Relaxed structures: NbMoCN

Biaxial strain was applied to NbMoCN in the (0001) plane. Positive strain is tensile. The atoms and the rest of the lattice relaxed, so that the only stress is the imposed one.

NbMoCN (P3m1), -2.4% biaxial strain in the (0001) plane, relaxed in PBE (VASP):
{"group": "P3m1", "cell": {"a": 2.863, "c": 5.851}, "sites": [["C", "1a", 0, 0, 0.2416], ["Mo", "1b", "1/3", "2/3", 0.0037], ["N", "1c", "2/3", "1/3", 0.7537], ["Nb", "1b", "1/3", "2/3", 0.501]]}

NbMoCN (P3m1), -1.2% biaxial strain in the (0001) plane, relaxed in PBE (VASP):
{"group": "P3m1", "cell": {"a": 2.898, "c": 5.818}, "sites": [["C", "1a", 0, 0, 0.2419], ["Mo", "1b", "1/3", "2/3", 0.004], ["N", "1c", "2/3", "1/3", 0.7531], ["Nb", "1b", "1/3", "2/3", 0.5011]]}

NbMoCN (P3m1), +1.2% biaxial strain in the (0001) plane, relaxed in PBE (VASP):
{"group": "P3m1", "cell": {"a": 2.969, "c": 5.753}, "sites": [["C", "1a", 0, 0, 0.2423], ["Mo", "1b", "1/3", "2/3", 0.0046], ["N", "1c", "2/3", "1/3", 0.7517], ["Nb", "1b", "1/3", "2/3", 0.5014]]}

NbMoCN (P3m1), +2.4% biaxial strain in the (0001) plane, relaxed in PBE (VASP):
{"group": "P3m1", "cell": {"a": 3.004, "c": 5.719}, "sites": [["C", "1a", 0, 0, 0.2425], ["Mo", "1b", "1/3", "2/3", 0.005], ["N", "1c", "2/3", "1/3", 0.7509], ["Nb", "1b", "1/3", "2/3", 0.5017]]}

NbMoCN (P3m1), +2.4% biaxial strain in the (0001) plane, other dimensions held, relaxed in PBE (VASP):
{"group": "P3m1", "cell": {"a": 3.004, "c": 5.786}, "sites": [["C", "1a", 0, 0, 0.2421], ["Mo", "1b", "1/3", "2/3", 0.0055], ["N", "1c", "2/3", "1/3", 0.7507], ["Nb", "1b", "1/3", "2/3", 0.5017]]}
